Relaxed structures: NiSnBiSb

In NiSnBiSb, every Ni atom was replaced by Co, Cu or Pd. Each began in the structure of NiSnBiSb, and the atoms and the lattice relaxed within its symmetry.

NiSnBiSb (Pm), relaxed in PBEsol (VASP):
{"group": "Pm", "cell": {"a": 7.182, "b": 4.159, "c": 7.691, "beta": 90.21}, "sites": [["Bi", "1a", 0.0031, 0, 0.9178], ["Bi", "1a", 0.6673, 0, 0.3108], ["Ni", "1a", 0.6533, 0, 0.9822], ["Ni", "1b", 0.1836, 0.5, 0.0126], ["Sb", "1b", 0.1617, 0.5, 0.3289], ["Sb", "1b", 0.4996, 0.5, 0.8953], ["Sn", "1a", 0.0001, 0, 0.5293], ["Sn", "1b", 0.4979, 0.5, 0.5227]]}

PdSnBiSb (Pm), held on the lattice of NiSnBiSb, relaxed in PBEsol (VASP):
{"group": "Pm", "cell": {"a": 7.182, "b": 4.159, "c": 7.691, "beta": 90.2}, "sites": [["Bi", "1a", 0.2201, 0, 0.9298], ["Bi", "1a", 0.5837, 0, 0.2674], ["Pd", "1a", 0.8288, 0, 0.9679], ["Pd", "1b", 0.343, 0.5, 0.1634], ["Sb", "1b", 0.598, 0.5, 0.8899], ["Sb", "1b", 0.9652, 0.5, 0.165], ["Sn", "1a", 0.9117, 0, 0.6084], ["Sn", "1b", 0.2162, 0.5, 0.5076]]}
